Relaxed structures: TaS2

Sheets with different numbers of (0001) layers were taken from layered TaS2, stacked as in the bulk. Each sheet stands free in vacuum, and its atoms and in-plane lattice relaxed.

A sheet of TaS2 (R-3m), 1 layer, relaxed in r2SCAN+D3(BJ) (VASP):
3
Lattice="3.3745 0 0 -1.6873 2.9224 0 0 0 16.088" pbc="T T F"
S 1.687 0.974 6.529
Ta 0 0 8.044
S 0 1.948 9.558

A sheet of TaS2 (R-3m), 1 layer, relaxed in rev-vdW-DF2 (VASP):
3
Lattice="3.3559 0 0 -1.6779 2.9063 0 0 0 16.088" pbc="T T F"
S 1.678 0.969 6.505
Ta 0 0 8.044
S 0 1.938 9.582

A sheet of TaS2 (R-3m), 1 layer, relaxed in optB88-vdW (CP2K):
3
Lattice="3.3775 0 0 -1.6887 2.925 0 0 0 16.088" pbc="T T F"
S 1.689 0.975 6.516
Ta 0 0 8.044
S 0 1.95 9.571

A sheet of TaS2 (R-3m), 2 layers, relaxed in r2SCAN+D3(BJ) (VASP):
6
Lattice="3.3685 0 0 -1.6843 2.9172 0 0 0 22.144" pbc="T T F"
S 1.684 0.972 6.517
Ta 0 0 8.037
S 0 1.945 9.551
S 0 0 12.593
Ta 0 1.945 14.107
S 1.684 0.972 15.627

A sheet of TaS2 (R-3m), 2 layers, relaxed in rev-vdW-DF2 (VASP):
6
Lattice="3.3522 0 0 -1.6761 2.9031 0 0 0 22.144" pbc="T T F"
S 1.676 0.968 6.497
Ta 0 0 8.04
S 0 1.935 9.58
S 0 0 12.564
Ta 0 1.935 14.104
S 1.676 0.968 15.647

A sheet of TaS2 (R-3m), 2 layers, relaxed in optB88-vdW (CP2K):
6
Lattice="3.3752 0 0 -1.6876 2.923 0 0 0 22.144" pbc="T T F"
S 1.688 0.974 6.513
Ta 0 0 8.043
S 0 1.949 9.569
S 0 0 12.574
Ta 0 1.949 14.101
S 1.688 0.974 15.631

A sheet of TaS2 (R-3m), 4 layers, relaxed in r2SCAN+D3(BJ) (VASP):
12
Lattice="3.3661 0 0 -1.6831 2.9152 0 0 0 34.0951" pbc="T T F"
S 1.683 0.972 6.502
Ta 0 0 8.022
S 0 1.943 9.537
S 0 0 12.566
Ta 0 1.943 14.084
S 1.683 0.972 15.601
S 0 0 18.494
Ta 0 1.943 20.011
S 1.683 0.972 21.529
S 0 1.943 24.558
Ta 1.683 0.972 26.073
S 0 0 27.593

A sheet of TaS2 (R-3m), 4 layers, relaxed in rev-vdW-DF2 (VASP):
12
Lattice="3.3509 0 0 -1.6754 2.9019 0 0 0 34.0951" pbc="T T F"
S 1.675 0.967 6.489
Ta 0 0 8.033
S 0 1.935 9.573
S 0 0 12.553
Ta 0 1.935 14.098
S 1.675 0.967 15.64
S 0 0 18.455
Ta 0 1.935 19.997
S 1.675 0.967 21.542
S 0 1.935 24.522
Ta 1.675 0.967 26.062
S 0 0 27.606

A sheet of TaS2 (R-3m), 4 layers, relaxed in optB88-vdW (CP2K):
12
Lattice="3.3747 0 0 -1.6874 2.9226 0 0 0 34.0951" pbc="T T F"
S 1.687 0.974 6.498
Ta 0 0 8.029
S 0 1.948 9.556
S 0 0 12.558
Ta 0 1.948 14.088
S 1.687 0.974 15.615
S 0 0 18.48
Ta 0 1.948 20.007
S 1.687 0.974 21.537
S 0 1.948 24.539
Ta 1.687 0.974 26.066
S 0 0 27.597
